Relaxed structures: Ga5AlN2P4

Biaxial strain was applied to Ga5AlN2P4 in the (11-20) plane. Positive strain is tensile. Indices refer to the conventional cell of the ordered crystal (P3m1). The atoms and the rest of the lattice relaxed, so that the only stress is the imposed one.

Ga5AlN2P4 (P3m1), relaxed in SG4 (VASP):
{"group": "P3m1", "cell": {"a": 3.629, "c": 17.889}, "sites": [["Al", "1a", 0, 0, 0.3201], ["Ga", "1a", 0, 0, 0.8629], ["Ga", "1b", "1/3", "2/3", 0.0007], ["Ga", "1b", "1/3", "2/3", 0.5018], ["Ga", "1c", "2/3", "1/3", 0.1381], ["Ga", "1c", "2/3", "1/3", 0.682], ["N", "1a", 0, 0, 0.9717], ["N", "1b", "1/3", "2/3", 0.1087], ["P", "1a", 0, 0, 0.4514], ["P", "1b", "1/3", "2/3", 0.6318], ["P", "1c", "2/3", "1/3", 0.269], ["P", "1c", "2/3", "1/3", 0.8117]]}

Ga5AlN2P4 (P3m1), -1.6% biaxial strain in the (11-20) plane, relaxed in r2SCAN (our DFT code):
{"group": "Cm", "cell": {"a": 6.219, "b": 3.691, "c": 17.63, "beta": 90.0}, "sites": [["Al", "2a", 0.1703, 0.5, 0.3195], ["Ga", "2a", 0.0023, 0, 0.501], ["Ga", "2a", 0.167, 0.5, 0.862], ["Ga", "2a", 0.3313, 0, 0.1384], ["Ga", "2a", 0.3357, 0, 0.6812], ["Ga", "2a", 0.4972, 0.5, 0.0007], ["N", "2a", 0.0014, 0, 0.1095], ["N", "2a", 0.1673, 0.5, 0.972], ["P", "2a", 0.1654, 0.5, 0.4517], ["P", "2a", 0.33, 0, 0.812], ["P", "2a", 0.3334, 0, 0.27], ["P", "2a", 0.4986, 0.5, 0.6321]]}

Ga5AlN2P4 (P3m1), -1.6% biaxial strain in the (11-20) plane, relaxed in PBEsol (our DFT code):
{"group": "Cm", "cell": {"a": 6.202, "b": 3.683, "c": 17.631, "beta": 90.0}, "sites": [["Al", "2a", 0.1713, 0.5, 0.3196], ["Ga", "2a", 0.0025, 0, 0.5013], ["Ga", "2a", 0.1662, 0.5, 0.8623], ["Ga", "2a", 0.3322, 0, 0.138], ["Ga", "2a", 0.3357, 0, 0.6814], ["Ga", "2a", 0.4974, 0.5, 0.0005], ["N", "2a", 0.0015, 0, 0.1095], ["N", "2a", 0.1667, 0.5, 0.9723], ["P", "2a", 0.1653, 0.5, 0.4517], ["P", "2a", 0.3289, 0, 0.8119], ["P", "2a", 0.3341, 0, 0.2695], ["P", "2a", 0.4983, 0.5, 0.632]]}

Ga5AlN2P4 (P3m1), -0.8% biaxial strain in the (11-20) plane, relaxed in r2SCAN (our DFT code):
{"group": "Cm", "cell": {"a": 6.27, "b": 3.671, "c": 17.773, "beta": 90.0}, "sites": [["Al", "2a", 0.1682, 0.5, 0.3197], ["Ga", "2a", 0.0012, 0, 0.5013], ["Ga", "2a", 0.1672, 0.5, 0.8622], ["Ga", "2a", 0.3318, 0, 0.1386], ["Ga", "2a", 0.3347, 0, 0.6814], ["Ga", "2a", 0.4985, 0.5, 0.0008], ["N", "2a", 0.0007, 0, 0.1091], ["N", "2a", 0.1673, 0.5, 0.9716], ["P", "2a", 0.1661, 0.5, 0.4516], ["P", "2a", 0.3318, 0, 0.8119], ["P", "2a", 0.3331, 0, 0.2699], ["P", "2a", 0.4994, 0.5, 0.632]]}

Ga5AlN2P4 (P3m1), -0.8% biaxial strain in the (11-20) plane, relaxed in PBEsol (our DFT code):
{"group": "Cm", "cell": {"a": 6.252, "b": 3.662, "c": 17.775, "beta": 90.0}, "sites": [["Al", "2a", 0.1687, 0.5, 0.3199], ["Ga", "2a", 0.0013, 0, 0.5015], ["Ga", "2a", 0.1667, 0.5, 0.8624], ["Ga", "2a", 0.3323, 0, 0.1382], ["Ga", "2a", 0.3347, 0, 0.6816], ["Ga", "2a", 0.4986, 0.5, 0.0007], ["N", "2a", 0.0007, 0, 0.1091], ["N", "2a", 0.1669, 0.5, 0.9719], ["P", "2a", 0.1661, 0.5, 0.4516], ["P", "2a", 0.3312, 0, 0.8118], ["P", "2a", 0.3335, 0, 0.2694], ["P", "2a", 0.4993, 0.5, 0.6319]]}

Ga5AlN2P4 (P3m1), +0.8% biaxial strain in the (11-20) plane, relaxed in r2SCAN (our DFT code):
{"group": "Cm", "cell": {"a": 6.371, "b": 3.628, "c": 18.06, "beta": 90.0}, "sites": [["Al", "2a", 0.3342, 0, 0.68], ["Ga", "2a", 0.0012, 0, 0.4984], ["Ga", "2a", 0.1639, 0.5, 0.8611], ["Ga", "2a", 0.1683, 0.5, 0.3183], ["Ga", "2a", 0.3346, 0, 0.1375], ["Ga", "2a", 0.4981, 0.5, 0.9989], ["N", "2a", 0.0006, 0, 0.8915], ["N", "2a", 0.3348, 0, 0.0291], ["P", "2a", 0.1658, 0.5, 0.1883], ["P", "2a", 0.1659, 0.5, 0.7303], ["P", "2a", 0.3328, 0, 0.5485], ["P", "2a", 0.4997, 0.5, 0.3682]]}

Ga5AlN2P4 (P3m1), +0.8% biaxial strain in the (11-20) plane, relaxed in PBEsol (our DFT code):
{"group": "Cm", "cell": {"a": 6.353, "b": 3.617, "c": 18.062, "beta": 90.0}, "sites": [["Al", "2a", 0.3347, 0, 0.6798], ["Ga", "2a", 0.0012, 0, 0.4981], ["Ga", "2a", 0.1647, 0.5, 0.8615], ["Ga", "2a", 0.1682, 0.5, 0.318], ["Ga", "2a", 0.3341, 0, 0.1373], ["Ga", "2a", 0.4984, 0.5, 0.9991], ["N", "2a", 0.0006, 0, 0.8915], ["N", "2a", 0.3342, 0, 0.0289], ["P", "2a", 0.1652, 0.5, 0.1884], ["P", "2a", 0.1663, 0.5, 0.7307], ["P", "2a", 0.3328, 0, 0.5485], ["P", "2a", 0.4996, 0.5, 0.3682]]}

Ga5AlN2P4 (P3m1), +1.6% biaxial strain in the (11-20) plane, relaxed in r2SCAN (our DFT code):
{"group": "Cm", "cell": {"a": 6.421, "b": 3.609, "c": 18.203, "beta": 90.0}, "sites": [["Al", "2a", 0.3342, 0, 0.6798], ["Ga", "2a", 0.002, 0, 0.4982], ["Ga", "2a", 0.1596, 0.5, 0.8609], ["Ga", "2a", 0.1701, 0.5, 0.3181], ["Ga", "2a", 0.3366, 0, 0.1375], ["Ga", "2a", 0.4958, 0.5, 0.9988], ["N", "2a", 0.0012, 0, 0.8918], ["N", "2a", 0.3374, 0, 0.0295], ["P", "2a", 0, 0, 0.3682], ["P", "2a", 0.1644, 0.5, 0.7302], ["P", "2a", 0.1664, 0.5, 0.1884], ["P", "2a", 0.3321, 0, 0.5485]]}

Ga5AlN2P4 (P3m1), +1.6% biaxial strain in the (11-20) plane, relaxed in PBEsol (our DFT code):
{"group": "Cm", "cell": {"a": 6.404, "b": 3.599, "c": 18.205, "beta": 90.0}, "sites": [["Al", "2a", 0.3352, 0, 0.6796], ["Ga", "2a", 0.0021, 0, 0.4979], ["Ga", "2a", 0.1615, 0.5, 0.8613], ["Ga", "2a", 0.1698, 0.5, 0.3179], ["Ga", "2a", 0.3355, 0, 0.1373], ["Ga", "2a", 0.4965, 0.5, 0.999], ["N", "2a", 0.0011, 0, 0.8918], ["N", "2a", 0.3361, 0, 0.0293], ["P", "2a", 0.1652, 0.5, 0.7307], ["P", "2a", 0.1653, 0.5, 0.1885], ["P", "2a", 0.3321, 0, 0.5485], ["P", "2a", 0.4996, 0.5, 0.3682]]}

Ga5AlN2P4 (P3m1), +1.6% biaxial strain in the (11-20) plane, relaxed in SG4 (VASP):
{"group": "Cm", "cell": {"a": 6.386, "b": 3.588, "c": 18.175, "beta": 90.0}, "sites": [["Al", "2a", 0.3357, 0, 0.6795], ["Ga", "2a", 0.0024, 0, 0.4978], ["Ga", "2a", 0.1618, 0.5, 0.8614], ["Ga", "2a", 0.1699, 0.5, 0.3177], ["Ga", "2a", 0.3349, 0, 0.1371], ["Ga", "2a", 0.4966, 0.5, 0.999], ["N", "2a", 0.0011, 0, 0.8919], ["N", "2a", 0.3357, 0, 0.0291], ["P", "2a", 0.1646, 0.5, 0.1885], ["P", "2a", 0.1656, 0.5, 0.7309], ["P", "2a", 0.3323, 0, 0.5486], ["P", "2a", 0.4996, 0.5, 0.3683]]}

Ga5AlN2P4 (P3m1), +1.6% biaxial strain in the (11-20) plane, other dimensions held, relaxed in r2SCAN (our DFT code):
{"group": "Cm", "cell": {"a": 6.421, "b": 3.649, "c": 18.203, "beta": 90.0}, "sites": [["Al", "2a", 0.3337, 0, 0.6799], ["Ga", "2a", 0.0012, 0, 0.4984], ["Ga", "2a", 0.1622, 0.5, 0.861], ["Ga", "2a", 0.1689, 0.5, 0.3183], ["Ga", "2a", 0.3355, 0, 0.1376], ["Ga", "2a", 0.4974, 0.5, 0.9988], ["N", "2a", 0.0007, 0, 0.8918], ["N", "2a", 0.336, 0, 0.0295], ["P", "2a", 0.0001, 0, 0.368], ["P", "2a", 0.1652, 0.5, 0.73], ["P", "2a", 0.1665, 0.5, 0.1883], ["P", "2a", 0.3326, 0, 0.5484]]}

Ga5AlN2P4 (P3m1), +1.6% biaxial strain in the (11-20) plane, other dimensions held, relaxed in PBEsol (our DFT code):
{"group": "Cm", "cell": {"a": 6.404, "b": 3.639, "c": 18.205, "beta": 90.0}, "sites": [["Al", "2a", 0.3343, 0, 0.6797], ["Ga", "2a", 0.0013, 0, 0.4981], ["Ga", "2a", 0.1634, 0.5, 0.8613], ["Ga", "2a", 0.1686, 0.5, 0.3181], ["Ga", "2a", 0.3348, 0, 0.1375], ["Ga", "2a", 0.4978, 0.5, 0.999], ["N", "2a", 0.0007, 0, 0.8918], ["N", "2a", 0.3352, 0, 0.0294], ["P", "2a", 0.1657, 0.5, 0.7304], ["P", "2a", 0.1658, 0.5, 0.1884], ["P", "2a", 0.3326, 0, 0.5483], ["P", "2a", 0.4998, 0.5, 0.3681]]}
